Relaxed structures: LaPdCuGa

Films of LaPdCuGa with (11-20) faces were cut to different thicknesses. Each has the bulk's composition, and bare surfaces. The in-plane lattice was held at the bulk's, and all atoms relaxed.

The (11-20) surface of LaPdCuGa (R3m), 4.3 Å film, relaxed in r2SCAN (VASP):
8
Lattice="7.0502 -0.0568 0 -1.6453 5.3007 0 0 0 15.1627" pbc="T T F"
Cu 4.832 0.433 6.536
Pd 0.554 4.814 6.493
Ga -0.775 2.576 6.561
La 2.73 2.635 6.721
La 0.027 0.013 8.442
Cu 0.484 3.112 8.627
Ga 1.928 5.198 8.601
Pd 4.902 2.135 8.67

The (11-20) surface of LaPdCuGa (R3m), 4.3 Å film, relaxed in PBEsol (VASP):
8
Lattice="6.9591 -0.0002 0 -1.5822 5.217 0 0 0 15.1627" pbc="T T F"
Cu 4.775 0.452 6.526
Ga -0.748 2.545 6.542
Pd 0.585 4.763 6.5
La 2.718 2.615 6.736
La 0.029 0.007 8.426
Cu 0.505 3.061 8.637
Ga 1.941 5.154 8.62
Pd 4.855 2.155 8.663

The (11-20) surface of LaPdCuGa (R3m), 6.5 Å film, relaxed in r2SCAN (VASP):
12
Lattice="7.0502 -0.0568 0 -1.6453 5.3007 0 0 0 17.3254" pbc="T T F"
La 2.651 2.594 6.456
Cu 4.785 0.564 6.59
Ga 6.202 2.615 6.607
Pd 0.697 4.717 6.608
La 0.081 0.001 8.663
Pd 4.667 2.296 8.663
Cu 0.554 2.98 8.663
Ga 2.153 5.001 8.663
Cu 4.785 0.564 10.735
Ga 6.202 2.615 10.719
Pd 0.697 4.717 10.718
La 2.651 2.594 10.87

The (11-20) surface of LaPdCuGa (R3m), 6.5 Å film, relaxed in PBEsol (VASP):
12
Lattice="6.9591 -0.0002 0 -1.5822 5.217 0 0 0 17.3254" pbc="T T F"
La 2.638 2.547 6.476
Cu 4.775 0.555 6.59
Ga 6.105 2.668 6.592
Pd 0.723 4.67 6.617
La 0.08 0.021 8.663
Pd 4.609 2.319 8.663
Cu 0.558 2.957 8.663
Ga 2.18 4.952 8.663
Cu 4.775 0.555 10.735
Ga 6.105 2.668 10.733
Pd 0.723 4.67 10.708
La 2.638 2.547 10.849

The (11-20) surface of LaPdCuGa (R3m), 8.7 Å film, relaxed in r2SCAN (VASP):
16
Lattice="7.0502 -0.0568 0 -1.6453 5.3007 0 0 0 19.4881" pbc="T T F"
Cu 4.797 0.529 6.576
La 2.685 2.596 6.56
Ga 6.212 2.61 6.553
Pd 0.684 4.723 6.554
La 0.031 0.005 8.594
Pd 4.847 2.179 8.713
Cu 0.484 3.084 8.687
Ga 1.992 5.132 8.677
Cu 4.832 0.406 10.801
Ga -0.71 2.51 10.811
Pd 0.499 4.858 10.775
La 2.734 2.627 10.894
Ga 3.509 -0.012 12.935
Pd 5.032 2.044 12.934
Cu 0.449 3.208 12.912
La 5.388 5.218 12.928

The (11-20) surface of LaPdCuGa (R3m), 8.7 Å film, relaxed in PBEsol (VASP):
16
Lattice="6.9591 -0.0002 0 -1.5822 5.217 0 0 0 19.4881" pbc="T T F"
Ga 6.135 2.636 6.544
Cu 4.766 0.529 6.58
La 2.678 2.567 6.593
Pd 0.7 4.67 6.569
La 0.03 0.009 8.592
Pd 4.796 2.206 8.716
Cu 0.507 3.043 8.696
Ga 2.005 5.093 8.677
Cu 4.778 0.434 10.792
Ga -0.683 2.485 10.811
Pd 0.525 4.815 10.772
La 2.719 2.618 10.896
Ga 3.447 0.027 12.944
Pd 4.971 2.061 12.919
Cu 0.496 3.137 12.908
La 5.367 5.175 12.895
